Relaxed structures: K3Ni2F7

In K3Ni2F7, one K atom in 6 (9-fold site) was replaced by Sr, Cs or Ba. All runs used one cell of 24 atoms, in which the atoms and the lattice relaxed.

K3Ni2F7 (started in I4/mmm), spin-polarized, not the ground state, relaxed in AM05 (SIESTA):
{"group": "Fmmm", "cell": {"a": 5.705, "b": 5.709, "c": 21.1}, "sites": [["F", "4b", 0, 0, 0.5], ["F", "8i", 0, 0, 0.3095], ["F", "16j", 0.25, 0.25, 0.095], ["K", "4a", 0, 0, 0], ["K", "8i", 0, 0, 0.1835], ["Ni", "8i", 0, 0, 0.4036]]}

Sr substituting for K (9-fold site) in K3Ni2F7 (I4/mmm), 1 in 6, spin-polarized, not the ground state, relaxed in r2SCAN (our DFT code):
24
Lattice="-4.0587 4.0587 0 4.0583 4.0583 0 -2.0291 -2.0291 -10.3812" pbc="T T T"
F 0 0 -10.378
Ni 0 0 -8.385
Ni 0 4.058 -8.385
F -2.029 -0.086 -8.273
F -4.144 2.03 -8.273
F 0.086 2.029 -8.273
F -2.03 4.144 -8.273
Sr 2.029 2.029 -6.67
K -2.029 2.029 -6.562
F 0 0 -6.336
F 0 4.058 -6.337
F 2.029 2.029 -4.234
F -2.029 2.029 -4.028
K 0 0 -3.756
K 0 4.058 -3.753
Ni 2.029 2.029 -2.051
Ni -2.029 2.029 -2.034
F 0.014 2.031 -2.011
F 2.027 4.044 -2.011
F -2.028 4.073 -2.011
F -0.015 6.086 -2.011
K 0 0 -0.097
F -2.029 2.029 -0.002
K 0 4.058 -0.045

Sr substituting for K (9-fold site) in K3Ni2F7 (I4/mmm), 1 in 6, spin-polarized, not the ground state, relaxed in PBEsol (our DFT code):
24
Lattice="-4.0472 4.0472 0 4.0478 4.0478 0 -2.0239 -2.0239 -10.3558" pbc="T T T"
F 0 4.047 -10.351
F 0 0 -10.347
Ni 0 0 -8.36
Ni 0 4.047 -8.358
F -2.026 -0.091 -8.239
F -4.138 2.021 -8.239
F 0.091 2.026 -8.239
F -2.021 4.138 -8.239
Sr 2.024 2.024 -6.659
K -2.024 2.024 -6.541
F 0 0 -6.318
F 0 4.047 -6.322
F 2.024 2.024 -4.242
F -2.024 2.024 -4.019
K 0 0 -3.745
K 0 4.047 -3.745
Ni 2.024 2.024 -2.056
Ni -2.024 2.024 -2.036
F 0.013 2.026 -2.008
F 2.022 4.035 -2.008
F -2.021 4.06 -2.008
F -0.012 6.069 -2.008
K 0 0 -0.109
K 0 4.047 -0.073

Sr substituting for K (9-fold site) in K3Ni2F7 (I4/mmm), 1 in 6, spin-polarized, not the ground state, relaxed in r2SCAN+rVV10 (our DFT code):
24
Lattice="-4.0342 4.0342 0 4.0337 4.0337 0 -2.0169 -2.0169 -10.3245" pbc="T T T"
Ni 0 0 -8.34
Ni 0 4.034 -8.339
F -2.016 -0.083 -8.234
F -4.117 2.018 -8.234
F 0.083 2.016 -8.234
F -2.018 4.117 -8.234
Sr 2.017 2.017 -6.629
K -2.017 2.017 -6.532
F 0 0 -6.291
F 0 4.034 -6.294
F 2.017 2.017 -4.204
F -2.017 2.017 -4.019
K 0 0 -3.733
K 0 4.034 -3.731
Ni -2.017 2.017 -2.026
F 0.012 2.019 -1.998
Ni 2.017 2.017 -2.043
F -2.015 4.047 -1.998
F 2.015 4.021 -1.998
F -0.013 6.049 -1.998
K 0 0 -0.092
F -2.017 2.017 -0.004
F 2.017 2.017 -0.004
K 0 4.034 -0.038

Sr substituting for K (9-fold site) in K3Ni2F7 (I4/mmm), 1 in 6, spin-polarized, not the ground state, relaxed in AM05 (SIESTA):
24
Lattice="-4.0669 4.0669 0 4.0691 4.0691 0 -2.0346 -2.0346 -10.4615" pbc="T T T"
F 0 0 -10.454
F 0.001 4.068 -10.458
Ni 0 0 -8.457
Ni 0.001 4.068 -8.455
F -2.034 -0.095 -8.316
F -4.161 2.032 -8.316
F 0.095 2.034 -8.316
F -2.032 4.161 -8.316
Sr 2.035 2.035 -6.72
K -2.033 2.033 -6.609
F 0 0 -6.397
F 0.001 4.068 -6.4
F 2.035 2.035 -4.277
F -2.033 2.033 -4.055
K 0 0 -3.785
K 0.001 4.068 -3.784
Ni -2.033 2.033 -2.058
Ni 2.035 2.035 -2.077
F 0.013 2.036 -2.027
F -2.031 4.08 -2.027
F 2.033 4.056 -2.027
F -0.011 6.1 -2.027
K 0 0 -0.103
K 0.001 4.068 -0.079

Cs substituting for K (9-fold site) in K3Ni2F7 (I4/mmm), 1 in 6, spin-polarized, not the ground state, relaxed in r2SCAN (our DFT code):
24
Lattice="-4.0387 4.0387 0 4.0389 4.0389 0 -2.0195 -2.0195 -10.7911" pbc="T T T"
F 0 0 -10.786
K 2.019 2.019 -10.786
F -2.019 0.04 -8.839
Ni 0 0 -8.776
F -3.999 2.019 -8.839
F -0.04 2.019 -8.839
F -2.019 3.999 -8.839
Ni 0 4.039 -8.791
K -2.019 2.019 -6.901
F 0 0 -6.775
F 0 4.039 -6.787
Cs 2.019 2.019 -6.684
F -2.019 2.019 -4.057
K 0 0 -3.89
F 2.019 2.019 -3.925
K 0 4.039 -3.892
Ni -2.019 2.019 -2.04
F -0.006 2.018 -2.008
Ni 2.019 2.019 -1.983
F -2.021 4.032 -2.008
F 2.021 4.045 -2.008
F 0.006 6.06 -2.008
F -2.019 2.019 -0.02
K 0 4.039 -0.012

Cs substituting for K (9-fold site) in K3Ni2F7 (I4/mmm), 1 in 6, spin-polarized, not the ground state, relaxed in PBEsol (our DFT code):
24
Lattice="-4.0329 4.0329 0 4.0331 4.0331 0 -2.0165 -2.0165 -10.7374" pbc="T T T"
F 0 0 -10.732
K 2.017 2.017 -10.732
F -2.016 0.043 -8.791
F -3.99 2.016 -8.791
F -0.043 2.016 -8.791
F -2.016 3.99 -8.791
Ni 0 0 -8.719
Ni 0 4.033 -8.733
K -2.016 2.016 -6.874
F 0 0 -6.733
Cs 2.017 2.017 -6.677
F 0 4.033 -6.743
F -2.016 2.016 -4.035
K 0 0 -3.856
F 2.017 2.017 -3.923
K 0 4.033 -3.857
Ni -2.016 2.016 -2.036
F -0.005 2.015 -2.005
Ni 2.017 2.017 -1.985
F -2.018 4.028 -2.005
F 2.018 4.038 -2.005
F 0.006 6.051 -2.005
F -2.016 2.016 -0.017
K 0 4.033 -0.012

Cs substituting for K (9-fold site) in K3Ni2F7 (I4/mmm), 1 in 6, spin-polarized, not the ground state, relaxed in r2SCAN+rVV10 (our DFT code):
24
Lattice="-4.0163 4.0163 0 4.0166 4.0166 0 -2.0083 -2.0083 -10.6964" pbc="T T T"
F 0 0 -10.686
K 2.008 2.008 -10.693
F -2.008 0.042 -8.757
F -3.974 2.008 -8.757
F -0.042 2.008 -8.757
F -2.008 3.974 -8.757
Ni 0 0 -8.686
Ni 0 4.016 -8.704
K -2.008 2.008 -6.822
F 0 0 -6.688
F 0 4.016 -6.7
Cs 2.008 2.008 -6.628
F -2.008 2.008 -4.048
K 0 0 -3.875
F 2.008 2.008 -3.904
K 0 4.016 -3.877
Ni -2.008 2.008 -2.032
F -0.006 2.007 -1.995
Ni 2.008 2.008 -1.969
F -2.01 4.01 -1.995
F 2.01 4.023 -1.995
F 0.007 6.026 -1.995
F -2.008 2.008 -0.02
K 0 4.016 -0.016

Cs substituting for K (9-fold site) in K3Ni2F7 (I4/mmm), 1 in 6, spin-polarized, not the ground state, relaxed in AM05 (SIESTA):
24
Lattice="-4.0615 4.0615 0 4.0615 4.0615 0 -2.0308 -2.0308 -10.8289" pbc="T T T"
F 0 0 -10.824
K 2.031 2.031 -10.826
F -2.031 0.043 -8.868
F -4.018 2.031 -8.868
F -0.043 2.031 -8.868
F -2.031 4.018 -8.868
Ni 0 0 -8.793
Ni 0 4.062 -8.805
K -2.031 2.031 -6.947
F 0 0 -6.799
Cs 2.031 2.031 -6.751
F 0 4.062 -6.808
F -2.031 2.031 -4.056
F 2.031 2.031 -3.954
K 0 0 -3.876
K 0 4.062 -3.877
Ni -2.031 2.031 -2.048
F -0.005 2.029 -2.02
Ni 2.031 2.031 -2.002
F -2.033 4.056 -2.02
F 2.033 4.067 -2.02
F 0.005 6.094 -2.02
F -2.031 2.031 -0.016
K 0 4.062 -0.012

Ba substituting for K (9-fold site) in K3Ni2F7 (I4/mmm), 1 in 6, spin-polarized, not the ground state, relaxed in r2SCAN (our DFT code):
24
Lattice="-4.0773 4.0773 0 4.078 4.078 0 -2.039 -2.039 -10.4947" pbc="T T T"
Ni 0 0 -8.51
Ni 0 4.078 -8.516
F -2.038 -0.032 -8.433
F -4.11 2.04 -8.433
F 0.032 2.038 -8.433
F -2.04 4.11 -8.433
K -2.039 2.039 -6.663
Ba 2.039 2.039 -6.677
F 0 0 -6.425
F 0 4.078 -6.429
F -2.039 2.039 -4.066
F 2.039 2.039 -4.105
K 0 0 -3.752
K 0 4.078 -3.747
Ni -2.039 2.039 -2.049
F 0.006 2.039 -2.018
Ni 2.039 2.039 -2.032
F -2.038 4.083 -2.018
F 2.039 4.072 -2.018
F -0.005 6.116 -2.018
K 0 0 -0.102
F -2.039 2.039 -0.018
F 2.039 2.039 -0.01
K 0 4.078 -0.042

Ba substituting for K (9-fold site) in K3Ni2F7 (I4/mmm), 1 in 6, spin-polarized, not the ground state, relaxed in PBEsol (our DFT code):
24
Lattice="-4.063 4.063 0 4.0636 4.0636 0 -2.0318 -2.0318 -10.4587" pbc="T T T"
Ni 0 0 -8.474
Ni 0 4.063 -8.479
F -2.032 -0.036 -8.389
F -4.099 2.031 -8.389
F 0.036 2.032 -8.389
F -2.031 4.099 -8.389
Ba 2.032 2.032 -6.666
K -2.032 2.032 -6.63
F 0 0 -6.401
F 0 4.063 -6.404
F -2.032 2.032 -4.052
F 2.032 2.032 -4.117
K 0 0 -3.741
K 0 4.063 -3.736
Ni -2.032 2.032 -2.05
F 0.007 2.032 -2.014
Ni 2.032 2.032 -2.038
F -2.031 4.07 -2.014
F 2.032 4.057 -2.014
F -0.006 6.095 -2.014
K 0 0 -0.114
K 0 4.063 -0.057
F -2.032 2.032 -0.011
F 2.032 2.032 -0.004

Ba substituting for K (9-fold site) in K3Ni2F7 (I4/mmm), 1 in 6, spin-polarized, not the ground state, relaxed in r2SCAN+rVV10 (our DFT code):
24
Lattice="-4.0521 4.0521 0 4.0529 4.0529 0 -2.0265 -2.0265 -10.4365" pbc="T T T"
Ni 0 0 -8.46
Ni 0 4.053 -8.467
F -2.026 -0.029 -8.392
F -4.081 2.026 -8.392
F 0.029 2.026 -8.392
F -2.026 4.081 -8.392
K -2.026 2.026 -6.628
Ba 2.026 2.026 -6.636
F 0 0 -6.379
F 0 4.053 -6.383
F -2.026 2.026 -4.055
F 2.026 2.026 -4.083
K 0 0 -3.734
K 0 4.053 -3.73
Ni -2.026 2.026 -2.041
F 0.005 2.027 -2.005
Ni 2.026 2.026 -2.02
F 2.026 4.048 -2.005
F -2.025 4.057 -2.005
F -0.004 6.078 -2.005
K 0 0 -0.094
F -2.026 2.026 -0.02
F 2.026 2.026 -0.01
K 0 4.053 -0.037

Ba substituting for K (9-fold site) in K3Ni2F7 (I4/mmm), 1 in 6, spin-polarized, not the ground state, relaxed in AM05 (SIESTA):
24
Lattice="-4.0824 4.0824 0 4.0871 4.0871 0 -2.0435 -2.0435 -10.5774" pbc="T T T"
Ni 0 0 -8.583
Ni 0.002 4.085 -8.588
F -2.043 -0.041 -8.48
F -4.123 2.04 -8.48
F 0.041 2.043 -8.48
F -2.04 4.123 -8.48
K -2.041 2.041 -6.71
Ba 2.044 2.044 -6.739
F 0 0 -6.488
F 0.002 4.085 -6.491
F 2.044 2.044 -4.157
F -2.041 2.041 -4.089
K 0 0 -3.78
K 0.002 4.085 -3.777
Ni -2.041 2.041 -2.071
Ni 2.044 2.044 -2.058
F 0.008 2.043 -2.034
F -2.04 4.09 -2.034
F 2.044 4.079 -2.034
F -0.003 6.127 -2.034
K 0 0 -0.109
K 0.002 4.085 -0.062
F -2.041 2.041 -0.013
F 2.044 2.044 -0.004
